Computed properties of Mg6S4SeTe (P3m1)

This crystal was built from Zn6S4SeTe (P3m1; itself made from ZnS by substitution) by replacing Zn by Mg.

We optimised the atoms and lattice with plane-wave PBEsol, keeping the symmetry. We then ran the hybrid PBE0+D3(BJ) on the result. For comparison we relaxed it with the machine-learned potential SevenNet-0 and r2SCAN.

Computing times, on virtual CPUs of a shared Intel Xeon (Granite Rapids) server
Method | k-points | One run
PBEsol | 7×7×1 | 54 s on 1 CPU
r2SCAN | 7×7×1 | 37 s on 1 CPU
PBE0+D3(BJ) | 4×4×1 | 4.2 min on 1 CPU
SevenNet-0 | n/a | under 1 s on 1 CPU
One run is the wall time to compute the 12-atom cell from scratch, at fixed geometry with those k-points, plus any analysis of its bands, orbitals and charges, which differs between methods.

Spin-orbit coupling is left out of the properties listed below, though the crystal holds Te. The formation energy's elemental references include the S8 molecule.

The crystal is trigonal (P3m1). Its primitive cell in extended XYZ format, in Å:
12
Lattice="4.1237 0 0 -2.0618 -3.5712 0 0 0 -20.1403" pbc="T T T"
S 0 -2.381 -0.711
S 0 -2.381 -14.53
S 2.062 -1.19 -7.344
S 2.062 -1.19 -17.686
Mg 0 -2.381 -3.164
Mg 0 0 -13.807
Mg 0 0 -6.643
Mg 0 -2.381 -16.984
Mg 2.062 -1.19 -9.787
Mg 2.062 -1.19 -20.126
Se 0 0 -4.067
Te 0 0 -11.028

Property | PBEsol | PBE0+D3(BJ) | SevenNet-0 | r2SCAN
Band gap (eV) | 1.16 | 2.77 | n/a | 1.87
Formation energy (eV/atom) | −1.258 | n/a | −1.273 | −1.496
Volume per atom (Å³) | 24.72 | n/a | 25.41 | 24.91
Bulk modulus (GPa) | 51 | n/a | 46 | n/a
Harmonic-mean electron mass (m_e) | 0.231 | n/a | n/a | 0.261
Harmonic-mean hole mass (m_e) | 0.45 | n/a | n/a | 0.49
Shear modulus (GPa) | 16 | n/a | 16 | n/a
Debye temperature from elasticity (K) | 280 | n/a | 282 | n/a

In PBEsol the gap is direct; the valence edge is mainly Te p; the conduction edge is mainly Mg s and S s.

At 0 K, PBEsol finds no imaginary vibration at the zone centre.